Crystal record: YInGa2Al4O12 (R3)

YInGa2Al4O12 was modelled from GaAlO3 (R32; itself made from Ga2O3 by substitution) by replacing 50% of the Ga by Y in an ordered pattern, then rearranging the Y and Ga atoms into a pattern of space group R3, then replacing 50% of the Y by In in an ordered pattern.

Method
The geometry is from PBE (VASP, 520 eV cutoff) under symmetry constraints. Single-point runs followed with the hybrid HSE06@PBE (GPAW). Values from the machine-learned potential SevenNet-0 follow a separate relaxation.

Computing times, on virtual CPUs of a shared server
Method | k-points | One run
PBE (VASP) | 5×5×5 | not given
r2SCAN (VASP) | 5×5×5 | not given
HSE06@PBE (GPAW) | 3×3×3 | 15 min on 6 CPUs
SevenNet-0 | n/a | under 1 s on 1 CPU
One run is the wall time to compute the 20-atom cell from scratch, at fixed geometry with those k-points, plus any analysis of its bands, orbitals and charges, which differs between methods.

Structure
Trigonal, R3 (No. 146, hexagonal axes), with a = 5.134 Å, c = 27.318 Å
O 9b (0.0017, 0.3380, 0.1705), 9b (0.0015, 0.3338, 0.3307), 9b (0.2918, 0.2925, 0.2503), 9b (0.3887, 0.3133, 0.0836)
Al 3a (0, 0, 0.1992), 3a (0, 0, 0.6987), 3a (0, 0, 0.3007), 3a (0, 0, 0.8040)
In 3a (0, 0, 0.0483)
Ga 3a (0, 0, 0.5552), 3a (0, 0, 0.9426)
Y 3a (0, 0, 0.4461)

Stability
At 0 K, SevenNet-0 finds no imaginary vibration in a supercell of 80 atoms.

Properties
Property | Method and value
Band gap (eV) | PBE gives 2.81, HSE06@PBE gives 4.43
Formation energy (eV/atom) | PBE gives −2.486, SevenNet-0 gives −2.515
Volume per atom (Å³) | PBE gives 10.39, SevenNet-0 gives 10.40
Bulk modulus (GPa) | SevenNet-0 gives 191
Harmonic-mean electron mass (m_e) | PBE gives 0.321

In PBE the gap is indirect; the valence edge is mainly O p; the conduction edge is mainly Ga s and O s.